Relaxed structures: Sr3HfTi2O9

In Sr3HfTi2O9, every Ti atom was replaced by Zr, Sn or Pb. Each began in the structure of Sr3HfTi2O9, and the atoms and the lattice relaxed within its symmetry.

Sr3HfTi2O9 (Cmmm), relaxed in r2SCAN (VASP):
{"group": "Cmmm", "cell": {"a": 5.617, "b": 16.856, "c": 3.997}, "sites": [["Hf", "2c", 0, 0.5, 0.5], ["O", "2b", 0, 0.5, 0], ["O", "4f", 0.25, 0.25, 0.5], ["O", "4i", 0, 0.1698, 0], ["O", "8q", 0.2417, 0.0862, 0.5], ["Sr", "2a", 0, 0, 0], ["Sr", "4i", 0, 0.3282, 0], ["Ti", "4j", 0, 0.1679, 0.5]]}

Sr3HfZr2O9 (Cmmm), unstable to distortion according to a learned potential, relaxed in r2SCAN (VASP):
{"group": "Cmmm", "cell": {"a": 5.849, "b": 17.549, "c": 4.135}, "sites": [["Hf", "2c", 0, 0.5, 0.5], ["O", "2b", 0, 0.5, 0], ["O", "4f", 0.25, 0.25, 0.5], ["O", "4i", 0, 0.1642, 0], ["O", "8q", 0.2474, 0.4172, 0.5], ["Sr", "2a", 0, 0, 0], ["Sr", "4i", 0, 0.3355, 0], ["Zr", "4j", 0, 0.1663, 0.5]]}

Sr3HfZr2O9 (Cmmm), unstable to distortion according to a learned potential, relaxed in PBEsol (VASP):
{"group": "Cmmm", "cell": {"a": 5.829, "b": 17.488, "c": 4.12}, "sites": [["Hf", "2c", 0, 0.5, 0.5], ["O", "2b", 0, 0.5, 0], ["O", "4f", 0.25, 0.25, 0.5], ["O", "4i", 0, 0.1637, 0], ["O", "8q", 0.2475, 0.4171, 0.5], ["Sr", "2a", 0, 0, 0], ["Sr", "4i", 0, 0.3359, 0], ["Zr", "4j", 0, 0.1664, 0.5]]}

Sr3HfSn2O9 (Cmmm), unstable to distortion according to a learned potential, relaxed in PBEsol (VASP):
{"group": "Cmmm", "cell": {"a": 5.753, "b": 17.259, "c": 4.087}, "sites": [["Hf", "2c", 0, 0.5, 0.5], ["O", "2b", 0, 0.5, 0], ["O", "4f", 0.25, 0.25, 0.5], ["O", "4i", 0, 0.1672, 0], ["O", "8q", 0.2492, 0.0834, 0.5], ["Sn", "4j", 0, 0.1664, 0.5], ["Sr", "2a", 0, 0, 0], ["Sr", "4i", 0, 0.3314, 0]]}

Sr3HfPb2O9 (Cmmm), unstable to distortion according to a learned potential, relaxed in PBEsol (VASP):
{"group": "Cmmm", "cell": {"a": 5.906, "b": 17.897, "c": 4.166}, "sites": [["Hf", "2c", 0, 0.5, 0.5], ["O", "2b", 0, 0.5, 0], ["O", "4f", 0.25, 0.25, 0.5], ["O", "4i", 0, 0.1472, 0], ["O", "8q", 0.2387, 0.4185, 0.5], ["Pb", "4j", 0, 0.1653, 0.5], ["Sr", "2a", 0, 0, 0], ["Sr", "4i", 0, 0.3464, 0]]}

Sr3HfPb2O9 (Cmmm), held on the lattice of Sr3HfTi2O9, relaxed in r2SCAN (VASP):
{"group": "Cmmm", "cell": {"a": 5.617, "b": 16.856, "c": 3.997}, "sites": [["Hf", "2c", 0, 0.5, 0.5], ["O", "2b", 0, 0.5, 0], ["O", "4f", 0.25, 0.25, 0.5], ["O", "4i", 0, 0.16, 0], ["O", "8q", 0.2437, 0.4181, 0.5], ["Pb", "4j", 0, 0.1652, 0.5], ["Sr", "2a", 0, 0, 0], ["Sr", "4i", 0, 0.3357, 0]]}

Sr3HfPb2O9 (Cmmm), held on the lattice of Sr3HfTi2O9, relaxed in PBEsol (VASP):
{"group": "Cmmm", "cell": {"a": 5.596, "b": 16.792, "c": 3.984}, "sites": [["Hf", "2c", 0, 0.5, 0.5], ["O", "2b", 0, 0.5, 0], ["O", "4f", 0.25, 0.25, 0.5], ["O", "4i", 0, 0.1554, 0], ["O", "8q", 0.2424, 0.4178, 0.5], ["Pb", "4j", 0, 0.1654, 0.5], ["Sr", "2a", 0, 0, 0], ["Sr", "4i", 0, 0.338, 0]]}
